Relaxed structures: Nb3Ge

One point defect at a time was put into Nb3Ge: Ge vacancy; Nb vacancy; C interstitial. The perfect cell has 32 atoms. Its lattice was held, and the atoms relaxed.

A neutral Ge vacancy in Nb3Ge (Pm-3n), 32-atom cell, relaxed in PBEsol (GPAW):
{"group": "Im-3", "cell": {"a": 10.199}, "sites": [["Ge", "6b", 0, 0, 0.5], ["Ge", "8c", 0.25, 0.25, 0.25], ["Nb", "24g", 0, 0.1249, 0.2524], ["Nb", "24g", 0, 0.3733, 0.2502]]}
